Relaxed structures: HfZr2TiSi4

In HfZr2TiSi4, every Hf atom was replaced by Nb or W. Each began in the structure of HfZr2TiSi4, and the atoms and the lattice relaxed within its symmetry.

NbZr2TiSi4 (Pm), relaxed in PBE (GPAW):
{"group": "Pm", "cell": {"a": 5.189, "b": 3.744, "c": 6.774, "beta": 90.06}, "sites": [["Nb", "1b", 0.1252, 0.5, 0.8241], ["Si", "1a", 0.1409, 0, 0.5542], ["Si", "1a", 0.3637, 0, 0.0324], ["Si", "1b", 0.6399, 0.5, 0.942], ["Si", "1b", 0.8572, 0.5, 0.4706], ["Ti", "1a", 0.626, 0, 0.6765], ["Zr", "1a", 0.8734, 0, 0.1746], ["Zr", "1b", 0.3737, 0.5, 0.3256]]}

WZr2TiSi4 (Pm), held on the lattice of HfZr2TiSi4, relaxed in PBE (GPAW):
{"group": "Pm", "cell": {"a": 5.239, "b": 3.763, "c": 6.881, "beta": 90.47}, "sites": [["Si", "1a", 0.1416, 0, 0.439], ["Si", "1a", 0.3589, 0, 0.9747], ["Si", "1b", 0.6449, 0.5, 0.0603], ["Si", "1b", 0.8592, 0.5, 0.5267], ["Ti", "1a", 0.6269, 0, 0.3227], ["W", "1b", 0.1218, 0.5, 0.1769], ["Zr", "1a", 0.8709, 0, 0.8239], ["Zr", "1b", 0.3757, 0.5, 0.6758]]}
